Relaxed structures: Cd3STe2

One point defect at a time was put into Cd3STe2: S vacancy (site 1 of 2); Cd vacancy (site 5 of 6). The perfect cell has 48 atoms. Its lattice was held, and the atoms relaxed.

Cd3STe2 (P3m1), relaxed in LDA (CP2K):
{"group": "P3m1", "cell": {"a": 4.403, "c": 21.694}, "sites": [["Cd", "1b", "1/3", "2/3", 0.172], ["Cd", "1b", "1/3", "2/3", 0.4942], ["Cd", "1b", "1/3", "2/3", 0.8494], ["Cd", "1c", "2/3", "1/3", 0.3169], ["Cd", "1c", "2/3", "1/3", 0.6714], ["Cd", "1c", "2/3", "1/3", 0.9942], ["S", "1c", "2/3", "1/3", 0.2012], ["S", "1c", "2/3", "1/3", 0.8782], ["Te", "1b", "1/3", "2/3", 0.043], ["Te", "1b", "1/3", "2/3", 0.3661], ["Te", "1b", "1/3", "2/3", 0.7202], ["Te", "1c", "2/3", "1/3", 0.5432]]}

A neutral S vacancy (site 1 of 2) in Cd3STe2 (P3m1), 48-atom cell, relaxed in r2SCAN (our DFT code):
47
Lattice="4.4753 -7.7515 0 -8.9507 0 0 0 0 -21.991" pbc="T T T"
Cd -4.537 -5.133 -21.941
Cd -2.611 -1.077 -21.062
S -4.492 -5.159 -19.38
S 0.021 -5.245 -19.406
S -6.637 -1.273 -19.406
Cd 2.209 -6.685 -18.969
Cd -4.295 -2.447 -18.969
Cd -2.306 -6.421 -18.723
Cd 0.703 -2.991 -18.514
Te 2.316 -6.531 -16.051
Te -4.375 -2.618 -16.051
Te -2.165 -6.503 -15.887
Te 0.064 -2.622 -15.825
Cd -4.431 -5.194 -14.895
Cd 0.116 -5.255 -14.838
Cd -6.58 -1.35 -14.838
Cd -2.244 -1.289 -14.811
Te -4.455 -5.18 -12.034
Te 0.038 -5.213 -11.997
Te -6.656 -1.303 -11.997
Te -2.2 -1.315 -11.985
Cd -2.227 -6.467 -10.891
Cd 2.281 -6.475 -10.882
Cd -4.441 -2.615 -10.882
Cd 0.058 -2.618 -10.932
Te -0.018 -2.575 -8.088
Te -2.25 -6.454 -8.042
Te 2.216 -6.44 -8.049
Te -4.504 -2.576 -8.049
Cd -2.253 -1.284 -6.98
Cd -4.493 -5.158 -6.943
Cd -0.02 -5.133 -6.933
Cd -6.754 -1.293 -6.933
S -4.533 -5.135 -4.392
S -0.041 -5.112 -4.379
S -6.782 -1.285 -4.379
S -2.291 -1.262 -4.433
Cd -2.286 -6.433 -3.749
Cd 2.181 -6.449 -3.729
Cd -4.513 -2.542 -3.729
Cd -0.089 -2.533 -3.62
Te 2.161 -6.521 -0.863
Te -2.266 -6.444 -0.925
Te -4.462 -2.488 -0.863
Te -0.372 -2.37 -0.75
Cd -0.021 -5.015 0
Cd -6.857 -1.351 0

A neutral S vacancy (site 1 of 2) in Cd3STe2 (P3m1), 48-atom cell, relaxed in PBEsol (our DFT code):
47
Lattice="4.4296 -7.6723 0 -8.8592 0 0 0 0 -21.7771" pbc="T T T"
Cd -4.478 -5.088 -21.729
Cd -2.595 -1.06 -20.841
S 0.02 -5.188 -19.223
S -4.437 -5.111 -19.191
S -6.572 -1.261 -19.223
Cd 2.194 -6.6 -18.798
Cd -4.262 -2.438 -18.798
Cd -2.27 -6.363 -18.542
Cd 0.677 -2.949 -18.325
Te 2.297 -6.463 -15.907
Te -4.329 -2.595 -15.907
Te -2.139 -6.438 -15.733
Te 0.063 -2.595 -15.654
Cd 0.122 -5.207 -14.692
Cd -4.385 -5.141 -14.75
Cd -6.504 -1.339 -14.692
Cd -2.227 -1.272 -14.67
Te 0.037 -5.165 -11.881
Te -4.411 -5.126 -11.921
Te -6.584 -1.287 -11.881
Te -2.178 -1.301 -11.871
Cd -2.208 -6.399 -10.782
Cd 2.258 -6.41 -10.774
Cd -4.394 -2.588 -10.774
Cd 0.06 -2.593 -10.832
Te -2.225 -6.389 -7.963
Te 2.195 -6.373 -7.971
Te -4.458 -2.552 -7.971
Te -0.018 -2.548 -8.017
Cd -4.445 -5.107 -6.87
Cd -0.018 -5.078 -6.864
Cd -6.686 -1.283 -6.864
Cd -2.23 -1.271 -6.912
S -2.269 -1.248 -4.387
S -4.488 -5.082 -4.341
S -0.04 -5.059 -4.332
S -6.714 -1.273 -4.332
Cd -2.263 -6.367 -3.715
Cd 2.157 -6.384 -3.691
Cd -4.468 -2.514 -3.691
Cd -0.089 -2.507 -3.588
Te -2.23 -6.386 -0.917
Te 2.142 -6.461 -0.846
Te -4.408 -2.462 -0.846
Te -0.399 -2.328 -0.743
Cd -0.017 -4.948 -0.003
Cd -6.798 -1.349 -0.003

A neutral S vacancy (site 1 of 2) in Cd3STe2 (P3m1), 48-atom cell, relaxed in LDA (CP2K):
47
Lattice="4.4035 -7.627 0 -8.8069 0 0 0 0 -21.6945" pbc="T T T"
Cd -4.457 -5.055 -21.647
Cd -2.575 -1.057 -20.739
S 0.023 -5.167 -19.154
S -6.523 -1.251 -19.154
S -4.416 -5.079 -19.116
Cd 2.184 -6.583 -18.717
Cd -4.216 -2.414 -18.717
Cd -2.257 -6.325 -18.469
Cd 0.652 -2.92 -18.263
Te 2.286 -6.425 -15.844
Te -4.302 -2.582 -15.844
Te -2.124 -6.402 -15.675
Te 0.054 -2.574 -15.598
Cd -4.354 -5.114 -14.691
Cd 0.122 -5.171 -14.641
Cd -6.47 -1.335 -14.641
Cd -2.221 -1.261 -14.604
Te -4.384 -5.097 -11.877
Te 0.036 -5.134 -11.842
Te -6.545 -1.279 -11.842
Te -2.164 -1.294 -11.821
Cd 0.063 -2.58 -10.792
Cd -2.194 -6.361 -10.742
Cd 2.244 -6.371 -10.734
Cd -4.371 -2.573 -10.734
Te -0.017 -2.534 -7.992
Te -2.211 -6.351 -7.937
Te 2.181 -6.335 -7.946
Te -4.433 -2.537 -7.946
Cd -2.216 -1.264 -6.896
Cd -4.419 -5.076 -6.849
Cd -0.018 -5.048 -6.842
Cd -6.647 -1.275 -6.842
S -2.254 -1.242 -4.377
S -4.463 -5.051 -4.325
S -0.04 -5.029 -4.315
S -6.674 -1.265 -4.315
Cd -2.251 -6.328 -3.693
Cd 2.144 -6.349 -3.671
Cd -4.439 -2.498 -3.671
Cd -0.088 -2.492 -3.568
Te -2.221 -6.346 -0.913
Te 2.127 -6.43 -0.842
Te -4.377 -2.442 -0.842
Te -0.403 -2.311 -0.736
Cd -0.018 -4.92 -0.005
Cd -6.758 -1.34 -0.005

A neutral Cd vacancy (site 5 of 6) in Cd3STe2 (P3m1), 48-atom cell, relaxed in r2SCAN (our DFT code):
{"group": "P3m1", "cell": {"a": 8.951, "c": 21.991}, "sites": [["Cd", "1a", 0, 0, 0.6711], ["Cd", "1a", 0, 0, 0.9952], ["Cd", "1c", "2/3", "1/3", 0.1783], ["Cd", "1c", "2/3", "1/3", 0.4928], ["Cd", "1c", "2/3", "1/3", 0.849], ["Cd", "3d", 0.0005, 0.5002, 0.6695], ["Cd", "3d", 0.0116, 0.5058, 0.3196], ["Cd", "3d", 0.1595, 0.319, 0.1768], ["Cd", "3d", 0.1657, 0.3314, 0.4876], ["Cd", "3d", 0.1667, 0.3334, 0.8499], ["Cd", "3d", 0.5004, 0.0008, 0.9949], ["S", "1a", 0, 0, 0.2065], ["S", "1a", 0, 0, 0.8787], ["S", "3d", 0.0016, 0.5008, 0.2033], ["S", "3d", 0.5003, 0.0007, 0.8787], ["Te", "1a", 0, 0, 0.5427], ["Te", "1c", "2/3", "1/3", 0.0457], ["Te", "1c", "2/3", "1/3", 0.365], ["Te", "1c", "2/3", "1/3", 0.7187], ["Te", "3d", 0.0031, 0.5015, 0.5406], ["Te", "3d", 0.1506, 0.3012, 0.3616], ["Te", "3d", 0.167, 0.3339, 0.0443], ["Te", "3d", 0.1671, 0.3342, 0.7197]]}

A neutral Cd vacancy (site 5 of 6) in Cd3STe2 (P3m1), 48-atom cell, relaxed in PBEsol (our DFT code):
{"group": "P3m1", "cell": {"a": 8.859, "c": 21.777}, "sites": [["Cd", "1a", 0, 0, 0.671], ["Cd", "1a", 0, 0, 0.9951], ["Cd", "1c", "2/3", "1/3", 0.1791], ["Cd", "1c", "2/3", "1/3", 0.4926], ["Cd", "1c", "2/3", "1/3", 0.8488], ["Cd", "3d", 0.0005, 0.5003, 0.6685], ["Cd", "3d", 0.014, 0.507, 0.3207], ["Cd", "3d", 0.1595, 0.3189, 0.1774], ["Cd", "3d", 0.165, 0.33, 0.4864], ["Cd", "3d", 0.1668, 0.3336, 0.8498], ["Cd", "3d", 0.5004, 0.0009, 0.9952], ["S", "1a", 0, 0, 0.2093], ["S", "1a", 0, 0, 0.8785], ["S", "3d", 0.002, 0.501, 0.2039], ["S", "3d", 0.5004, 0.0008, 0.8787], ["Te", "1a", 0, 0, 0.5428], ["Te", "1c", "2/3", "1/3", 0.0465], ["Te", "1c", "2/3", "1/3", 0.365], ["Te", "1c", "2/3", "1/3", 0.7183], ["Te", "3d", 0.0042, 0.5021, 0.5398], ["Te", "3d", 0.1465, 0.293, 0.3605], ["Te", "3d", 0.1668, 0.3336, 0.045], ["Te", "3d", 0.1673, 0.3347, 0.7195]]}

A neutral Cd vacancy (site 5 of 6) in Cd3STe2 (P3m1), 48-atom cell, relaxed in LDA (CP2K):
{"group": "P3m1", "cell": {"a": 8.807, "c": 21.694}, "sites": [["Cd", "1a", 0, 0, 0.6709], ["Cd", "1a", 0, 0, 0.995], ["Cd", "1c", "2/3", "1/3", 0.179], ["Cd", "1c", "2/3", "1/3", 0.4925], ["Cd", "1c", "2/3", "1/3", 0.8483], ["Cd", "3d", 0.0005, 0.5002, 0.6681], ["Cd", "3d", 0.0145, 0.5072, 0.3212], ["Cd", "3d", 0.1592, 0.3185, 0.1774], ["Cd", "3d", 0.1648, 0.3297, 0.4861], ["Cd", "3d", 0.1669, 0.3338, 0.8493], ["Cd", "3d", 0.5004, 0.0008, 0.9955], ["S", "1a", 0, 0, 0.2119], ["S", "1a", 0, 0, 0.8784], ["S", "3d", 0.0022, 0.5011, 0.2042], ["S", "3d", 0.5004, 0.0007, 0.8789], ["Te", "1a", 0, 0, 0.5427], ["Te", "1c", "2/3", "1/3", 0.0469], ["Te", "1c", "2/3", "1/3", 0.365], ["Te", "1c", "2/3", "1/3", 0.7181], ["Te", "3d", 0.0044, 0.5022, 0.5395], ["Te", "3d", 0.1452, 0.2905, 0.3601], ["Te", "3d", 0.1666, 0.3332, 0.0455], ["Te", "3d", 0.1674, 0.3348, 0.7192]]}
